Relaxed structures: YCo5

A uniaxial stress strained YCo5 along [11-20]. Positive strain is tensile. The atoms and the rest of the lattice relaxed, so that the only stress is the imposed one.

YCo5 (P6/mmm), -2% uniaxial strain along [11-20], spin-polarized, relaxed in PBEsol (VASP):
{"group": "Cmmm", "cell": {"a": 4.733, "b": 8.441, "c": 3.91}, "sites": [["Co", "2c", 0, 0.5, 0.5], ["Co", "4f", 0.25, 0.25, 0.5], ["Co", "4i", 0, 0.3299, 0], ["Y", "2a", 0, 0, 0]]}

YCo5 (P6/mmm), -1% uniaxial strain along [11-20], spin-polarized, relaxed in PBEsol (VASP):
{"group": "Cmmm", "cell": {"a": 4.781, "b": 8.402, "c": 3.9}, "sites": [["Co", "2c", 0, 0.5, 0.5], ["Co", "4f", 0.25, 0.25, 0.5], ["Co", "4i", 0, 0.3316, 0], ["Y", "2a", 0, 0, 0]]}

YCo5 (P6/mmm), +1% uniaxial strain along [11-20], spin-polarized, relaxed in PBEsol (VASP):
{"group": "Cmmm", "cell": {"a": 4.877, "b": 8.329, "c": 3.882}, "sites": [["Co", "2c", 0, 0.5, 0.5], ["Co", "4f", 0.25, 0.25, 0.5], ["Co", "4i", 0, 0.335, 0], ["Y", "2a", 0, 0, 0]]}

YCo5 (P6/mmm), +2% uniaxial strain along [11-20], spin-polarized, relaxed in PBEsol (VASP):
{"group": "Cmmm", "cell": {"a": 4.926, "b": 8.295, "c": 3.874}, "sites": [["Co", "2c", 0, 0.5, 0.5], ["Co", "4f", 0.25, 0.25, 0.5], ["Co", "4i", 0, 0.3364, 0], ["Y", "2a", 0, 0, 0]]}

YCo5 (P6/mmm), +2% uniaxial strain along [11-20], other dimensions held, spin-polarized, relaxed in PBEsol (VASP):
{"group": "Cmmm", "cell": {"a": 4.926, "b": 8.364, "c": 3.891}, "sites": [["Co", "2c", 0, 0.5, 0.5], ["Co", "4f", 0.25, 0.25, 0.5], ["Co", "4i", 0, 0.3359, 0], ["Y", "2a", 0, 0, 0]]}
